Magnetic moments of Rh4V4Si6Ge (I4/mmm)

The starting structure is that of Co4Ta4Si7 (I4/mmm), with Ta replaced by V, the Si on one of its sites replaced by Ge, and Co replaced by Rh.

Method
VASP relaxed the atoms and the lattice in PBE, with PBE PAW potentials (Si, V_pv, Ge_d, Rh_pv), a 520 eV cutoff, Gaussian smearing of 0.1 eV and 5×5×5 k-points along the computed cell's own vectors. The spins are collinear and spin–orbit coupling is left out, so no moment has an orbital part. An atom's moment is the part within a sphere round it, so the atoms' moments needn't add up to the cell's.

Computing times, on virtual CPUs of a shared Intel Xeon server
Method | k-points | Work | Runs | Total CPU time
PBE (VASP) | 5×5×5 | 1 cell of 30 atoms, relaxed | 4 | 12 h
A total includes any relaxation, mostly from another method's geometry, and further runs for band edges, spin states, other properties or references, whose cells and meshes can differ.

The PBE formation energy is against the pure elements, each relaxed by the same method, and has no fitted corrections. In a test on known compounds, such values lay typically 0.05 eV per atom from measured enthalpies, and over 0.18 in one case of ten. It doesn't show whether the crystal is stable against other compounds.

Results
Property | Method and value
Net spin moment of the 30-atom cell | PBE gives 0.00 μB
Formation energy | PBE gives −0.519 eV/atom
Volume | PBE gives 13.83 Å³ per atom

In PBE the state given has no atom with a moment of 0.1 μB or more, and no gap or one of under 0.1 eV. Its spins started with sizes of 2.5 μB on V. The crystal was first relaxed from a start with parallel spins, and two other patterns of signs were then tried at that geometry. Both ended with much the same moments as the first. An order that wasn't tried may lie lower. The relaxation kept the symmetry of the atoms and their starting spins. Any distortions of under 0.02 Å were then averaged out.

Structure
The crystal is tetragonal, I4/mmm (No. 139), with a = 12.535 Å, c = 5.282 Å. These and the sites are of the conventional cell, and the computed one has 30 atoms.

Element | Site | Position | Spin moment in PBE (μB)
Si | 8j | 0.0939, 1/2, 0 | 0.00
Si | 8h | 0.3102, 0.3102, 0 | 0.00
Si | 8i | 0, 0.2762, 0 | 0.00
V | 8h | 0.1293, 0.1293, 0 | 0.00
V | 8j | 0, 0.1886, 1/2 | 0.00
Ge | 4e | 0, 0, 0.2486 | 0.00
Rh | 16k | 0.1540, 0.3460, 1/4 | 0.00